Relaxed structures: Ta5W4Al

Films of Ta5W4Al with (110) faces were cut to different thicknesses. Each has the bulk's composition, and bare surfaces. The in-plane lattice was held at the bulk's, and all atoms relaxed.

The (110) surface of Ta5W4Al (P4/mmm), 4.6 Å film, relaxed in r2SCAN:
20
Lattice="15.6622 0 0 0 4.6315 0 0 0 15.3014" pbc="T T F"
Al 7.831 0 6.053
W 4.839 0 6.527
W 10.823 0 6.527
W 1.602 0 6.632
W 14.061 0 6.632
Ta 0 2.316 6.577
Ta 3.228 2.316 6.597
Ta 12.434 2.316 6.597
Ta 6.335 2.316 6.669
Ta 9.327 2.316 6.669
Ta 6.335 0 8.633
Ta 9.327 0 8.633
Ta 0 0 8.725
Ta 3.228 0 8.704
Ta 12.434 0 8.704
W 1.602 2.316 8.669
W 14.061 2.316 8.669
W 4.839 2.316 8.774
W 10.823 2.316 8.774
Al 7.831 2.316 9.249

The (110) surface of Ta5W4Al (P4/mmm), 4.6 Å film, relaxed in PBEsol:
20
Lattice="15.5859 0 0 0 4.6027 0 0 0 15.3014" pbc="T T F"
Al 7.793 0 6.054
W 4.807 0 6.537
W 10.779 0 6.537
W 1.594 0 6.639
W 13.992 0 6.639
Ta 0 2.301 6.58
Ta 3.211 2.301 6.599
Ta 12.375 2.301 6.599
Ta 6.304 2.301 6.677
Ta 9.282 2.301 6.677
Ta 6.304 0 8.625
Ta 9.282 0 8.625
Ta 0 0 8.721
Ta 3.211 0 8.702
Ta 12.375 0 8.702
W 1.594 2.301 8.663
W 13.992 2.301 8.663
W 4.807 2.301 8.764
W 10.779 2.301 8.764
Al 7.793 2.301 9.247

The (110) surface of Ta5W4Al (P4/mmm), 6.9 Å film, relaxed in r2SCAN:
30
Lattice="15.6622 0 0 0 4.6315 0 0 0 17.6027" pbc="T T F"
Al 7.831 0 6.187
Ta 6.256 2.316 6.52
Ta 9.406 2.316 6.52
W 1.573 0 6.57
W 4.776 0 6.554
W 10.886 0 6.554
W 14.09 0 6.57
Ta 0 2.316 6.563
Ta 3.165 2.316 6.562
Ta 12.498 2.316 6.562
Ta 0 0 8.801
Ta 3.196 0 8.801
Ta 6.32 0 8.801
Ta 9.342 0 8.801
Ta 12.466 0 8.801
W 1.608 2.316 8.801
W 4.837 2.316 8.801
Al 7.831 2.316 8.801
W 10.825 2.316 8.801
W 14.054 2.316 8.801
W 1.573 0 11.032
W 4.776 0 11.049
W 10.886 0 11.049
W 14.09 0 11.032
Ta 0 2.316 11.04
Ta 3.165 2.316 11.041
Ta 12.498 2.316 11.041
Ta 6.256 2.316 11.082
Ta 9.406 2.316 11.082
Al 7.831 0 11.415

The (110) surface of Ta5W4Al (P4/mmm), 6.9 Å film, relaxed in PBEsol:
30
Lattice="15.5859 0 0 0 4.6027 0 0 0 17.6027" pbc="T T F"
Al 7.793 0 6.186
Ta 6.225 2.301 6.536
Ta 9.361 2.301 6.536
W 1.561 0 6.583
W 4.745 0 6.573
W 10.841 0 6.573
W 14.025 0 6.583
Ta 0 2.301 6.573
Ta 3.15 2.301 6.571
Ta 12.436 2.301 6.571
Ta 0 0 8.801
Ta 3.179 0 8.801
Ta 6.292 0 8.801
Ta 9.294 0 8.801
Ta 12.407 0 8.801
W 1.6 2.301 8.801
W 4.808 2.301 8.801
Al 7.793 2.301 8.801
W 10.778 2.301 8.801
W 13.986 2.301 8.801
W 1.561 0 11.02
W 4.745 0 11.03
W 10.841 0 11.03
W 14.025 0 11.02
Ta 0 2.301 11.029
Ta 3.15 2.301 11.031
Ta 12.436 2.301 11.031
Ta 6.225 2.301 11.067
Ta 9.361 2.301 11.067
Al 7.793 0 11.417
